Monoclinic RbTlIn2I2Cl2 from first principles

RbTlIn2I2Cl2 was derived from RbTlIn2I4 (P2/m) by replacing 50% of the I by Cl in an ordered pattern.

Method
The geometry is from PBEsol (our DFT code, 420 eV cutoff) under symmetry constraints. Values from the hybrid HSE06 (our DFT code), the hybrid PBEsol0+SOC (our DFT code) and the machine-learned potential PET-MAD-S 1.6 follow a separate relaxation.

Computing times, on virtual CPUs of a shared AMD EPYC server
Method | k-points | One run
PBEsol (our DFT code) | 3×5×3 | 28 s on 1 CPU
r2SCAN (VASP) | 3×5×3 | not given
mBEEF (VASP) | 3×5×3 | not given
PBEsol0+SOC (our DFT code) | 2×4×2 | 2.1 min on 4 CPUs
HSE06 (our DFT code) | 2×4×2 | 62 s on 1 CPU
PET-MAD-S 1.6 | n/a | under 1 s on 1 CPU
One run is the wall time to compute the 8-atom cell from scratch, at fixed geometry with those k-points, plus any analysis of its bands, orbitals and charges, which differs between methods. Semilocal runs correct the energies, forces and stresses of PBEsol0+SOC (our DFT code) and HSE06 (our DFT code) for a coarse k-mesh, and a single run's time leaves them out.

A machine-learned potential finds that this structure, once disturbed, distorts and gains at least 26 meV per atom. The formation energy's elemental references include the I2 molecule. PBEsol0 is a global hybrid on PBEsol. The HSE06 k-mesh is coarse, which can put its gap about 0.05 eV off.

Properties
Property | PBEsol | HSE06 | PBEsol0+SOC | PET-MAD-S 1.6
Band gap (eV) | 1.72 | 2.78 | 2.89 | n/a
Formation energy (eV/atom) | −0.928 | −1.004 | n/a | −1.095
Volume per atom (Å³) | 38.22 | 41.51 | 38.70 | 39.90
Bulk modulus (GPa) | 17 | 14 | 17 | 16
Mean electronic permittivity | 4.84 | n/a | n/a | n/a
Shear modulus (GPa) | 6 | 6 | 6 | 6

In PBEsol the gap is direct; the valence edge is mainly I p and In s; the conduction edge is mainly In p and Tl p.

Stability
At 0 K, PBEsol finds it unstable, with imaginary vibration at the zone centre (down to 56i cm⁻¹).

Structure
The crystal is monoclinic (P2/m). Its primitive cell in extended XYZ format, in Å:
8
Lattice="8.209 0 0.0694 0 4.7763 0 -2.6756 0 7.7763" pbc="T T T"
Rb 0 0 0
In 4.104 2.388 0.035
In 2.767 0 3.923
Cl 0.075 0 5.845
Cl 5.459 0 2
I 1.449 2.388 2.029
I 4.085 2.388 5.817
Tl -1.338 2.388 3.888

Rb has 2 Cl at 3.36 and 4 I at 3.45 Å; Tl has 4 Cl at 3.40 and 2 I at 3.35 Å.